Crystal record: HfTiSn (P-62m)

This crystal was modelled from ZrTiSn (P-62m) by replacing Zr by Hf.

How was it computed?
The geometry is from r2SCAN (our DFT code, 500 eV cutoff) under symmetry constraints. Single-point runs followed with the hybrid HSE06 (our DFT code). Values from PBEsol (our DFT code) and the machine-learned potential MACE-MPA-0 follow a separate relaxation.

Computing times, on virtual CPUs of a shared AMD EPYC server
Method | k-points | One run
r2SCAN (our DFT code) | 5×5×8 | 61 s on 1 CPU
r2SCAN (VASP) | 5×5×8 | not given
PBEsol (our DFT code) | 5×5×8 | 36 s on 1 CPU
MS-B86bl (VASP) | 5×5×8 | not given
r2SCAN+SOC (our DFT code) | 5×5×8 | 98 s on 2 CPUs
HSE06 (our DFT code) | 5×5×8 | 49 s on 8 CPUs
MACE-MPA-0 | n/a | under 1 s on 1 CPU
PBEsol+DMFT (w2dynamics) | 8×6×6 | not given
One run is the wall time to compute the 9-atom cell from scratch, at fixed geometry with those k-points, plus any analysis of its bands, orbitals and charges, which differs between methods. DMFT's k-points and times are for primitive cells, which can have fewer atoms, and one run covers its bands and all the iterations of its loop.

HSE06 tends to make a metal's bands too wide and its moments too large, so a GGA is often nearer to measurement. The density of states is a broadened average over interpolated bands, and can be 20% or more from the value at the Fermi level itself.

Where are the atoms?
The crystal is hexagonal (P-62m). Its primitive cell in extended XYZ format, in Å:
9
Lattice="7.4417 0 0 -3.7208 6.4447 0 0 0 3.8282" pbc="T T T"
Ti -0.953 1.651 1.914
Ti 1.907 0 1.914
Ti 2.767 4.793 1.914
Hf -2.226 3.856 0
Hf 4.452 0 0
Hf 1.495 2.589 0
Sn 0 0 0
Sn 3.721 2.148 1.914
Sn 0 4.296 1.914

What is known of its stability?
At 0 K, MACE-MPA-0 finds no imaginary vibration in a supercell of 18 atoms.

What does the calculation predict?
Method | Formation energy (eV/atom) | Volume per atom (Å³) | Bulk modulus (GPa) | Density of states within 0.4 eV of E_F (states/eV per atom)
r2SCAN | −0.397 | 20.40 | n/a | 0.62
HSE06 | n/a | n/a | n/a | 0.46
PBEsol | −0.412 | 19.91 | n/a | 0.69
MACE-MPA-0 | −0.336 | 20.39 | 123 | n/a

It has no band gap in r2SCAN, and the states at the Fermi level are mainly Ti d and Hf d. It has none in HSE06 either. Dynamical mean-field theory (PBEsol+DMFT in w2dynamics; U = 3.7 eV and J = 0.57 eV on Ti d) describes the paramagnet at 600 K. Such results depend on U and J. The paramagnet is a Fermi liquid. It has a mass enhancement of 1.2 and no large unscreened d moment.